Crystal record: YNi2Ga2 (Fddd)

This crystal was derived from YIr2B2 (Fddd) by replacing Ir by Ni, then replacing B by Ga.

Structure relaxed by r2SCAN in our DFT code. Relaxed separately: the hybrid HSE06 (our DFT code), PBEsol (our DFT code) and BEEF-vdW (VASP).

Computing times, on virtual CPUs of a shared AMD EPYC server
Method | k-points | One run
r2SCAN (our DFT code) | 8×8×8 | 2.4 min on 1 CPU
r2SCAN (VASP) | 8×8×8 | not given
PBEsol (our DFT code) | 8×8×8 | 87 s on 1 CPU
BEEF-vdW (VASP) | 8×8×8 | not given
r2SCAN (our DFT code, second run) | 8×8×8 | 88 s on 1 CPU
HSE06 (our DFT code) | 8×8×8 | 1.9 min on 16 CPUs
One run is the wall time to compute the 10-atom cell from scratch, at fixed geometry with those k-points, plus any analysis of its bands, orbitals and charges, which differs between methods.

The cell's proportions changed by 56% as it relaxed. The properties listed below are for a state with no moment on Ni. HSE06 tends to make a metal's bands too wide and its moments too large, so a GGA is often nearer to measurement. BEEF-vdW is a GGA with nonlocal correlation for dispersion forces, fitted with surface chemistry in mind. The density of states is a broadened average over interpolated bands, and can be 20% or more from the value at the Fermi level itself.

Orthorhombic, Fddd (No. 70, origin choice 1), with a = 5.159 Å, b = 10.070 Å, c = 12.766 Å
Ga 16f (0, 0.1938, 0)
Y 8b (0, 0, 1/2)
Ni 16g (0, 0, 0.1033)

Method | Formation energy (eV/atom) | Volume per atom (Å³) | Density of states at E_F (states/eV per atom) | Highest phonon at Γ (cm⁻¹)
r2SCAN | −0.559 | 16.58 | 0.68 | n/a
HSE06 | −0.580 | 16.67 | 0.50 | 289
PBEsol | −0.557 | 16.27 | 0.71 | 305
BEEF-vdW | −0.515 | 17.20 | 0.73 | n/a

It has no band gap in r2SCAN. It has none in HSE06 either. The machine-learned potential SevenNet-l3i5 has no result, as it relaxes the parent to another structure.

At 0 K, PBEsol finds almost no stiffness against one strain, though HSE06 finds no imaginary vibration at the zone centre.